Relaxed structures: CaB2N3H13

In CaB2N3H13, one N atom in 12 (site 3 of 3) was replaced by C, O or Si. All runs used one cell of 76 atoms, in which the atoms and the lattice relaxed.

CaB2N3H13 (P21/c), relaxed in HSE06+D3 (VASP) (doubtful: two programs disagree under rVV10):
{"group": "P2_1/c", "cell": {"a": 10.113, "b": 6.942, "c": 10.011, "beta": 117.36}, "sites": [["B", "4e", 0.1062, 0.084, 0.7318], ["B", "4e", 0.348, 0.5932, 0.7316], ["Ca", "4e", 0.2094, 0.7249, 0.3975], ["H", "4e", 0.0238, 0.2003, 0.5115], ["H", "4e", 0.0461, 0.5712, 0.1796], ["H", "4e", 0.0889, 0.1124, 0.8448], ["H", "4e", 0.0931, 0.1353, 0.1401], ["H", "4e", 0.2143, 0.6444, 0.6702], ["H", "4e", 0.2308, 0.1592, 0.4434], ["H", "4e", 0.2426, 0.0594, 0.7802], ["H", "4e", 0.2657, 0.0643, 0.605], ["H", "4e", 0.3515, 0.0717, 0.2747], ["H", "4e", 0.3939, 0.0691, 0.5499], ["H", "4e", 0.4118, 0.6997, 0.8425], ["H", "4e", 0.4647, 0.0157, 0.1161], ["H", "4e", 0.4983, 0.7104, 0.655], ["N", "4e", 0.0344, 0.24, 0.6134], ["N", "4e", 0.2832, 0.0476, 0.5134], ["N", "4e", 0.4167, 0.6096, 0.6223]]}

CaB2N3H13 (P21/c), relaxed in rVV10 (our DFT code) (doubtful: two programs disagree under rVV10):
{"group": "P2_1/c", "cell": {"a": 10.148, "b": 6.96, "c": 10.08, "beta": 117.44}, "sites": [["B", "4e", 0.1057, 0.0844, 0.7297], ["B", "4e", 0.3493, 0.5891, 0.7344], ["Ca", "4e", 0.2097, 0.7245, 0.396], ["H", "4e", 0.022, 0.2015, 0.5085], ["H", "4e", 0.0439, 0.5707, 0.1788], ["H", "4e", 0.0906, 0.115, 0.8435], ["H", "4e", 0.0921, 0.133, 0.1375], ["H", "4e", 0.2146, 0.6373, 0.6742], ["H", "4e", 0.2283, 0.1597, 0.4416], ["H", "4e", 0.2418, 0.0575, 0.7764], ["H", "4e", 0.2673, 0.0656, 0.605], ["H", "4e", 0.3564, 0.0755, 0.2797], ["H", "4e", 0.3935, 0.0706, 0.5464], ["H", "4e", 0.413, 0.6987, 0.8432], ["H", "4e", 0.4636, 0.0194, 0.1149], ["H", "4e", 0.4983, 0.7074, 0.6548], ["N", "4e", 0.0328, 0.2413, 0.6108], ["N", "4e", 0.2825, 0.0475, 0.5118], ["N", "4e", 0.4155, 0.6066, 0.622]]}

CaB2N3H13 (P21/c), relaxed in r2SCAN+D3(BJ) (our DFT code) (doubtful: two programs disagree under rVV10):
{"group": "P2_1/c", "cell": {"a": 10.087, "b": 6.998, "c": 9.874, "beta": 117.25}, "sites": [["B", "4e", 0.1057, 0.0854, 0.735], ["B", "4e", 0.3476, 0.5955, 0.7318], ["Ca", "4e", 0.2079, 0.7231, 0.4005], ["H", "4e", 0.0303, 0.2007, 0.5125], ["H", "4e", 0.0462, 0.5683, 0.1809], ["H", "4e", 0.0842, 0.1138, 0.847], ["H", "4e", 0.0963, 0.1359, 0.1427], ["H", "4e", 0.2144, 0.65, 0.6666], ["H", "4e", 0.2331, 0.1545, 0.4443], ["H", "4e", 0.2428, 0.0606, 0.788], ["H", "4e", 0.2666, 0.0651, 0.6089], ["H", "4e", 0.3472, 0.0683, 0.2733], ["H", "4e", 0.3944, 0.0615, 0.5522], ["H", "4e", 0.4103, 0.6992, 0.8452], ["H", "4e", 0.4692, 0.0135, 0.1183], ["H", "4e", 0.4983, 0.2112, 0.843], ["N", "4e", 0.0373, 0.2404, 0.6143], ["N", "4e", 0.2832, 0.0434, 0.5159], ["N", "4e", 0.4203, 0.6106, 0.6239]]}

C substituting for N (site 3 of 3) in CaB2N3H13 (P21/c), 1 in 12, spin-polarized, relaxed in HSE06+D3 (VASP) (doubtful: two programs disagree under rVV10):
76
Lattice="0.0071 7.0154 0.026 -4.6486 0.0288 8.9316 10.064 0.0099 0.0712" pbc="T T T"
H 0.196 2.051 0.105
N 2.804 3.181 0.124
H 3.75 3.042 0.471
H 7.429 4.59 0.554
H 2.19 3.04 0.922
Ca 7.474 1.575 0.976
N -0.175 1.815 1.018
H 4.136 0.046 1.06
N 3.607 6.205 1.134
H 0.286 0.955 1.296
H 4.262 5.488 1.429
H 5.175 2.09 1.492
H -0.324 4.003 1.515
H 8.48 6.222 1.49
H 1.34 5.973 1.557
B -0.003 2.932 2.025
H 5.469 3.992 2.048
B 2.408 6.343 2.099
H 6.626 6.603 2.051
H 2.239 0.484 2.417
B 5.335 2.851 2.458
H 1.145 3.096 2.489
B 7.778 6.433 2.487
H 8.141 0.495 2.925
H 6.424 2.525 2.976
H -0.732 2.796 3.015
H 2.539 5.634 3.109
H 3.472 2.054 3.178
H 7.457 4.495 3.319
N 4.162 2.741 3.466
H 3.659 3.616 3.531
Ca 0.266 5.003 3.479
N 7.946 5.354 3.552
H 5.582 6.642 3.623
H 0.241 1.169 3.945
H 4.025 6.594 4.085
N 4.97 6.74 4.429
H 7.593 5.64 4.458
H -2.058 1.449 4.627
C 0.543 0.483 4.723
H 1.595 0.297 4.872
H 5.168 5.952 5.039
H -0.159 0.213 5.503
N -2.49 1.735 5.496
Ca 5.167 1.939 5.511
H 1.756 3.442 5.5
N 1.267 4.328 5.552
H -2.029 2.596 5.766
H 1.968 5.003 5.843
H 6.145 4.352 5.945
H -1 4.516 6.032
H 2.905 1.553 6.075
H -2.637 6.576 6.086
H 4.28 3.971 6.477
H 3.215 6.641 6.546
B -2.415 0.658 6.571
B 0.095 4.235 6.566
B 5.425 4.151 6.93
B 3.018 0.735 6.993
H -0.013 3.113 7.028
H -1.338 0.555 7.181
H -3.281 0.821 7.441
H 5.788 3.08 7.412
H 0.239 5.045 7.491
H 4.063 1.051 7.605
H 1.076 1.424 7.597
H 5.113 6.105 7.732
N 1.781 0.773 7.923
N 5.578 5.24 7.984
Ca -2.079 5.46 8.034
H 1.33 6.887 7.983
H 3.224 3.967 8.058
H -2.019 2.44 8.418
H 1.663 3.964 8.508
N 2.608 3.84 8.858
H 5.192 4.965 8.879

C substituting for N (site 3 of 3) in CaB2N3H13 (P21/c), 1 in 12, spin-polarized, relaxed in rVV10 (our DFT code) (doubtful: two programs disagree under rVV10):
76
Lattice="0.0074 7.0202 0.0205 -4.6705 0.0216 8.9748 10.1003 0.0103 0.0658" pbc="T T T"
H 0.193 2.043 0.077
N 2.816 3.172 0.103
H 3.775 3.032 0.444
H 7.459 4.612 0.579
H 2.207 3.013 0.915
Ca 7.489 1.576 0.984
N -0.18 1.803 0.999
H 4.171 0.052 1.051
N 3.63 6.211 1.125
H 0.287 0.934 1.274
H 4.291 5.485 1.421
H 5.187 2.118 1.481
H -0.34 4.002 1.516
H 8.498 6.205 1.501
H 1.353 5.984 1.576
B -0.002 2.927 2.019
H 5.476 4.027 2.045
B 2.428 6.365 2.111
H 6.646 6.617 2.08
H 2.262 0.508 2.429
B 5.347 2.879 2.453
H 1.155 3.098 2.473
B 7.806 6.436 2.507
H 8.186 0.497 2.939
H 6.441 2.548 2.973
H -0.72 2.78 3.023
H 2.566 5.659 3.129
H 3.467 2.068 3.178
H 7.482 4.483 3.358
N 4.164 2.759 3.476
H 3.651 3.641 3.545
Ca 0.281 5.004 3.487
N 7.98 5.351 3.585
H 5.596 6.621 3.636
H 0.226 1.125 3.93
H 4.028 6.586 4.108
H 7.626 5.645 4.5
N 4.983 6.738 4.453
H -2.073 1.454 4.623
C 0.539 0.463 4.731
H 1.596 0.266 4.865
H 5.181 5.944 5.075
H -0.155 0.216 5.531
N -2.51 1.741 5.502
Ca 5.167 1.946 5.534
H 1.77 3.412 5.505
N 1.279 4.308 5.572
H -2.045 2.613 5.77
H 1.994 4.981 5.87
H 6.141 4.374 5.973
H 2.892 1.541 6.078
H -1.003 4.472 6.077
H -2.656 6.575 6.104
H 4.28 3.967 6.531
H 3.194 6.623 6.541
B -2.424 0.656 6.59
B 0.104 4.211 6.609
B 3.011 0.718 6.999
B 5.435 4.158 6.972
H 0.019 3.09 7.091
H -1.336 0.552 7.191
H 5.819 3.085 7.446
H -3.283 0.828 7.473
H 0.246 5.039 7.527
H 4.068 1.03 7.604
H 1.062 1.426 7.633
H 5.126 6.13 7.788
N 1.773 0.763 7.958
N 5.594 5.254 8.038
H 1.306 6.877 8.011
H 3.228 3.993 8.105
Ca -2.082 5.455 8.056
H -2.03 2.414 8.433
H 1.657 3.977 8.57
N 2.615 3.848 8.917
H 5.207 4.978 8.944

C substituting for N (site 3 of 3) in CaB2N3H13 (P21/c), 1 in 12, spin-polarized, relaxed in r2SCAN+D3(BJ) (our DFT code) (doubtful: two programs disagree under rVV10):
76
Lattice="-0.002 7.1007 0.0343 -4.6065 0.0463 8.7902 10.0148 -0.003 0.092" pbc="T T T"
H 0.245 2.081 0.135
N 2.769 3.259 0.159
H 3.719 3.137 0.502
H 7.388 4.6 0.549
Ca 7.46 1.576 0.968
N -0.148 1.84 1.037
H 2.164 3.101 0.961
N 3.64 6.24 1.14
H 4.178 7.097 1.102
H 0.321 0.987 1.324
H 4.289 5.519 1.438
H 5.163 2.085 1.47
H -0.337 4.029 1.518
H 1.365 5.981 1.488
H 8.494 6.283 1.482
B -0.023 2.964 2.046
H 5.476 3.977 2.037
H 6.618 6.666 1.961
B 2.409 6.37 2.067
H 2.219 0.425 2.367
B 5.302 2.839 2.442
B 7.75 6.49 2.448
H 1.108 3.141 2.545
H 8.103 0.46 2.904
H 6.364 2.484 3.002
H -0.779 2.832 3.015
H 3.41 2.066 3.129
H 2.509 5.668 3.083
H 7.372 4.546 3.258
N 4.099 2.753 3.418
H 3.6 3.632 3.473
Ca 0.233 5.07 3.464
N 7.865 5.398 3.508
H 5.561 6.75 3.547
H 0.246 1.126 3.886
H 4.009 6.741 4.018
H 7.485 5.684 4.403
N 4.959 6.866 4.36
H -1.977 1.502 4.577
C 0.54 0.438 4.663
H 1.587 0.226 4.807
H 5.139 6.065 4.961
H -0.174 0.147 5.423
N -2.431 1.785 5.436
Ca 5.181 1.978 5.428
H 1.803 3.518 5.45
N 1.316 4.407 5.494
H -1.966 2.639 5.723
H 2.015 5.08 5.791
H 6.187 4.418 5.857
H -0.958 4.645 5.889
H 2.909 1.606 5.968
H -2.629 6.708 6.006
H 4.307 4.026 6.314
B -2.398 0.695 6.503
B 0.107 4.333 6.468
H 3.237 6.793 6.472
B 5.431 4.218 6.814
B 3.007 0.799 6.896
H -0.048 3.21 6.915
H -1.337 0.575 7.138
H 5.784 3.155 7.32
H -3.284 0.857 7.353
H 0.229 5.129 7.406
H 4.023 1.139 7.544
H 1.041 1.459 7.467
H 5.058 6.175 7.594
N 1.748 0.813 7.799
H 3.233 4.001 7.913
N 5.528 5.318 7.866
Ca -2.087 5.553 7.935
H 1.293 7.008 7.862
H -1.997 2.525 8.317
H 1.675 3.965 8.373
N 2.626 3.857 8.717
H 5.115 5.046 8.75
